Relaxed structures: Zr3FeCu

Films of Zr3FeCu were cut with (100) or (110) faces. Each has the bulk's composition, and bare surfaces. Indices refer to the conventional cell of the ordered crystal (C2/m). The in-plane lattice was held at the bulk's, and all atoms relaxed.

The (110) surface of Zr3FeCu (C2/m), 9.1 Å film, relaxed in r2SCAN:
20
Lattice="5.3125 0.0569 0 -1.9002 7.5136 0 0 0 21.845" pbc="T T F"
Zr 2.772 5.901 6.576
Fe 4.611 0.242 7.738
Zr 3.474 2.791 7.767
Cu 1.118 4.173 7.753
Zr 0.059 7.215 7.826
Cu -0.426 4.747 9.391
Fe 2.972 1.138 9.632
Zr 0.481 1.957 9.56
Zr 2.386 6.124 9.579
Zr 3.033 3.34 10.841
Zr -0.281 6.965 11.004
Fe 1.68 1.654 12.213
Zr 4.172 0.836 12.285
Zr 0.366 4.182 12.267
Cu 3.178 5.559 12.454
Zr 2.693 3.091 14.02
Fe 0.042 2.55 14.107
Cu 1.634 6.133 14.092
Zr -0.722 7.514 14.078
Zr -0.019 4.405 15.269

The (110) surface of Zr3FeCu (C2/m), 9.1 Å film, relaxed in PBEsol:
20
Lattice="5.2903 0.0001 0 -1.9712 7.3806 0 0 0 21.845" pbc="T T F"
Zr 2.6 5.852 6.563
Cu 1.021 4.052 7.711
Fe 4.554 0.286 7.802
Zr 3.432 2.817 7.801
Zr -0.089 7.054 7.856
Cu -0.485 4.678 9.392
Zr 2.282 5.925 9.54
Fe 2.952 1.102 9.633
Zr 0.456 1.965 9.581
Zr 3.006 3.243 10.86
Zr -0.373 6.825 10.985
Fe 1.652 1.585 12.212
Zr 4.148 0.722 12.264
Zr 0.351 4.142 12.305
Cu 3.118 5.389 12.454
Fe 0.05 2.401 14.043
Zr 2.722 3.014 13.989
Zr -0.799 7.25 14.044
Cu 1.612 6.015 14.134
Zr 0.034 4.215 15.282
